Relaxed structures: Mg2Pd3Sn

Films of Mg2Pd3Sn with (10-10) faces were cut to different thicknesses. Each has the bulk's composition, and bare surfaces. Indices refer to the conventional cell of the ordered crystal (P-3m1). On the cubic axes of the simpler crystal in which Mg and Sn aren't told apart, (10-10) is of the type {211}. The in-plane lattice was held at the bulk's, and all atoms relaxed.

Mg2Pd3Sn (P-3m1), relaxed in PBEsol:
{"group": "P-3m1", "cell": {"a": 4.507, "c": 5.507}, "sites": [["Mg", "2d", "1/3", "2/3", 0.1616], ["Pd", "1a", 0, 0, 0], ["Pd", "2d", "1/3", "2/3", 0.6675], ["Sn", "1b", 0, 0, 0.5]]}

The (10-10) surface of Mg2Pd3Sn (P-3m1), 3.9 Å film, relaxed in r2SCAN:
6
Lattice="4.5285 0 0 0 5.5311 0 0 0 15.6024" pbc="T T F"
Mg 0 0.874 6.425
Pd 0 3.795 6.807
Pd 2.264 0 7.801
Sn 2.264 2.766 7.801
Pd 0 1.736 8.795
Mg 0 4.657 9.177

The (10-10) surface of Mg2Pd3Sn (P-3m1), 3.9 Å film, relaxed in PBEsol:
6
Lattice="4.5074 0 0 0 5.5066 0 0 0 15.6024" pbc="T T F"
Mg 0 0.871 6.392
Pd 0 3.789 6.834
Pd 2.254 0 7.801
Sn 2.254 2.753 7.801
Pd 0 1.718 8.768
Mg 0 4.636 9.21

The (10-10) surface of Mg2Pd3Sn (P-3m1), 7.8 Å film, relaxed in r2SCAN:
12
Lattice="4.5285 0 0 0 5.5311 0 0 0 19.5061" pbc="T T F"
Mg 0 0.954 6.572
Pd 0 3.813 6.781
Pd 2.264 0.006 7.746
Sn 2.264 2.778 7.654
Pd 0 1.88 9.168
Mg 0 4.662 9.212
Mg 2.264 0.869 10.294
Pd 2.264 3.651 10.339
Pd 0 5.525 11.76
Sn 0 2.753 11.852
Pd 2.264 1.718 12.726
Mg 2.264 4.577 12.934

The (10-10) surface of Mg2Pd3Sn (P-3m1), 7.8 Å film, relaxed in PBEsol:
12
Lattice="4.5074 0 0 0 5.5066 0 0 0 19.5061" pbc="T T F"
Mg 0 0.938 6.558
Pd 0 3.785 6.801
Sn 2.254 2.755 7.677
Pd 2.254 5.498 7.749
Pd 0 1.884 9.157
Mg 0 4.652 9.217
Mg 2.254 0.854 10.289
Pd 2.254 3.623 10.349
Pd 0 0.009 11.757
Sn 0 2.751 11.83
Pd 2.254 1.722 12.705
Mg 2.254 4.568 12.948

The (10-10) surface of Mg2Pd3Sn (P-3m1), 11.7 Å film, relaxed in r2SCAN:
18
Lattice="4.5285 0 0 0 5.5311 0 0 0 23.4098" pbc="T T F"
Mg 0 0.878 6.571
Pd 0 3.738 6.76
Sn 2.264 2.729 7.662
Pd 2.264 5.496 7.792
Pd 0 1.762 9.124
Mg 0 4.589 9.172
Mg 2.264 0.846 10.39
Pd 2.264 3.589 10.367
Pd 0 0 11.705
Sn 0 2.766 11.705
Pd 2.264 1.942 13.043
Mg 2.264 4.685 13.019
Mg 0 0.942 14.238
Pd 0 3.769 14.286
Pd 2.264 0.036 15.618
Sn 2.264 2.802 15.748
Pd 0 1.793 16.65
Mg 0 4.653 16.839

The (10-10) surface of Mg2Pd3Sn (P-3m1), 11.7 Å film, relaxed in PBEsol:
18
Lattice="4.5074 0 0 0 5.5066 0 0 0 23.4098" pbc="T T F"
Mg 0 0.861 6.569
Pd 0 3.707 6.79
Sn 2.254 2.704 7.692
Pd 2.254 5.456 7.807
Pd 0 1.759 9.129
Mg 0 4.572 9.188
Mg 2.254 0.834 10.396
Pd 2.254 3.564 10.378
Pd 0 0 11.705
Sn 0 2.753 11.705
Pd 2.254 1.942 13.032
Mg 2.254 4.672 13.013
Mg 0 0.934 14.222
Pd 0 3.748 14.28
Pd 2.254 0.051 15.603
Sn 2.254 2.803 15.718
Pd 0 1.799 16.619
Mg 0 4.646 16.84

The (10-10) surface of Mg2Pd3Sn (P-3m1), 15.6 Å film, relaxed in r2SCAN:
24
Lattice="4.5285 0 0 0 5.5311 0 0 0 27.3135" pbc="T T F"
Mg 0 0.906 6.544
Pd 0 3.769 6.754
Sn 2.264 2.746 7.624
Pd 2.264 5.511 7.756
Pd 0 1.79 9.105
Mg 0 4.616 9.173
Pd 2.264 3.591 10.318
Mg 2.264 0.844 10.359
Pd 0 0.031 11.727
Sn 0 2.776 11.708
Pd 2.264 1.819 12.998
Mg 2.264 4.612 12.972
Mg 0 0.919 14.342
Pd 0 3.712 14.316
Sn 2.264 2.755 15.605
Pd 2.264 5.5 15.587
Pd 0 1.94 16.995
Mg 0 4.687 16.954
Mg 2.264 0.915 18.14
Pd 2.264 3.741 18.209
Pd 0 0.02 19.557
Sn 0 2.786 19.689
Pd 2.264 1.762 20.56
Mg 2.264 4.625 20.769

The (10-10) surface of Mg2Pd3Sn (P-3m1), 15.6 Å film, relaxed in PBEsol:
24
Lattice="4.5074 0 0 0 5.5066 0 0 0 27.3135" pbc="T T F"
Mg 0 0.89 6.553
Pd 0 3.739 6.795
Sn 2.254 2.722 7.666
Pd 2.254 5.472 7.782
Pd 0 1.792 9.12
Mg 0 4.603 9.2
Pd 2.254 3.565 10.341
Mg 2.254 0.832 10.376
Pd 0 0.035 11.74
Sn 0 2.765 11.717
Pd 2.254 1.817 12.999
Mg 2.254 4.595 12.975
Mg 0 0.912 14.339
Pd 0 3.69 14.314
Sn 2.254 2.742 15.596
Pd 2.254 5.472 15.573
Mg 0 4.674 16.937
Pd 0 1.941 16.973
Mg 2.254 0.903 18.113
Pd 2.254 3.715 18.194
Pd 0 0.034 19.531
Sn 0 2.785 19.647
Pd 2.254 1.767 20.518
Mg 2.254 4.617 20.761
